Relaxed structures: Gd2O3

In Gd2O3, every Gd atom was replaced by Ga, Y, La or Lu. Each began in the structure of Gd2O3, and the atoms and the lattice relaxed within its symmetry.

Ga2O3 (P-4m2), unstable to distortion according to a learned potential, relaxed in r2SCAN:
{"group": "P-4m2", "cell": {"a": 3.397, "c": 4.849}, "sites": [["Ga", "2g", 0, 0.5, 0.201], ["O", "1a", 0, 0, 0], ["O", "1b", 0.5, 0.5, 0], ["O", "1d", 0, 0, 0.5]]}

Y2O3 (P-4m2), relaxed in r2SCAN:
{"group": "P-4m2", "cell": {"a": 3.766, "c": 5.514}, "sites": [["O", "1a", 0, 0, 0], ["O", "1b", 0.5, 0.5, 0], ["O", "1d", 0, 0, 0.5], ["Y", "2g", 0, 0.5, 0.2113]]}

Lu2O3 (P-4m2), relaxed in PBEsol:
{"group": "P-4m2", "cell": {"a": 3.669, "c": 5.361}, "sites": [["Lu", "2g", 0, 0.5, 0.2123], ["O", "1a", 0, 0, 0], ["O", "1b", 0.5, 0.5, 0], ["O", "1d", 0, 0, 0.5]]}

Lu2O3 (P-4m2), relaxed in r2SCAN:
{"group": "P-4m2", "cell": {"a": 3.686, "c": 5.386}, "sites": [["Lu", "2g", 0, 0.5, 0.2115], ["O", "1a", 0, 0, 0], ["O", "1b", 0.5, 0.5, 0], ["O", "1d", 0, 0, 0.5]]}

Lu2O3 (P-4m2), held on the lattice of Gd2O3, relaxed in PBEsol:
{"group": "P-4m2", "cell": {"a": 3.784, "c": 5.549}, "sites": [["Lu", "2g", 0, 0.5, 0.2037], ["O", "1a", 0, 0, 0], ["O", "1b", 0.5, 0.5, 0], ["O", "1d", 0, 0, 0.5]]}

Lu2O3 (P-4m2), held on the lattice of Gd2O3, relaxed in r2SCAN:
{"group": "P-4m2", "cell": {"a": 3.815, "c": 5.601}, "sites": [["Lu", "2g", 0, 0.5, 0.202], ["O", "1a", 0, 0, 0], ["O", "1b", 0.5, 0.5, 0], ["O", "1d", 0, 0, 0.5]]}
